Computed properties of HfMnCo (Imma)

HfMnCo was derived from ScMnCo (Imma; itself made from ScFe2 by substitution) by replacing Sc by Hf.

The geometry is from PBEsol (our DFT code, 420 eV cutoff) under symmetry constraints. Single-point runs followed with r2SCAN (our DFT code) and all-electron LDA (FLEUR). Values from the machine-learned potential SevenNet-0 follow a separate relaxation.

Computing times, on virtual CPUs of a shared Intel Xeon (Granite Rapids) server
Method | k-points | One run
PBEsol (our DFT code) | 11×11×11 | 93 s on 8 CPUs
LDA (FLEUR) | 11×11×11 | not given
r2SCAN (our DFT code) | 11×11×11 | 2.2 min on 8 CPUs
SevenNet-0 | n/a | under 1 s on 1 CPU
One run is the wall time to compute the 6-atom cell from scratch, at fixed geometry with those k-points, plus any analysis of its bands, orbitals and charges, which differs between methods.

The density of states is a broadened average over interpolated bands, and can be 20% or more from the value at the Fermi level itself. The formation energy's elemental references include antiferromagnetic fcc Mn. Bulk HfMnCo was computed with parallel spins. At its relaxed geometry under PBEsol, the lower of two antiparallel starts ends about 15 meV per magnetic atom lower, so the moment, gap and stability given are not the ground state's.

Formation energy (eV/atom): PBEsol gives −0.343, SevenNet-0 gives −0.323
Spin moment per atom (μB): PBEsol gives 0.39, r2SCAN gives 0.90, LDA gives 0.18
Volume per atom (Å³): PBEsol gives 13.31, SevenNet-0 gives 14.01
Bulk modulus (GPa): SevenNet-0 gives 141
Density of states at E_F (states/eV per atom): PBEsol gives 1.12, r2SCAN gives 0.88, LDA gives 1.34

It has no band gap in PBEsol, and the states at the Fermi level are mainly Mn d and Co d.

At 0 K, SevenNet-0 finds no imaginary vibration in a supercell of 48 atoms.

The crystal is orthorhombic (Imma). Its primitive cell in extended XYZ format, in Å:
6
Lattice="-2.4707 3.4778 -2.3236 2.4707 3.4778 2.3236 2.4707 -3.4778 -2.3236" pbc="T T T"
Hf 0 4.377 -1.162
Hf 2.471 -0.899 -1.162
Mn 0 0 0
Mn 0 0 -2.324
Co 1.235 1.739 -1.162
Co -1.235 1.739 -1.162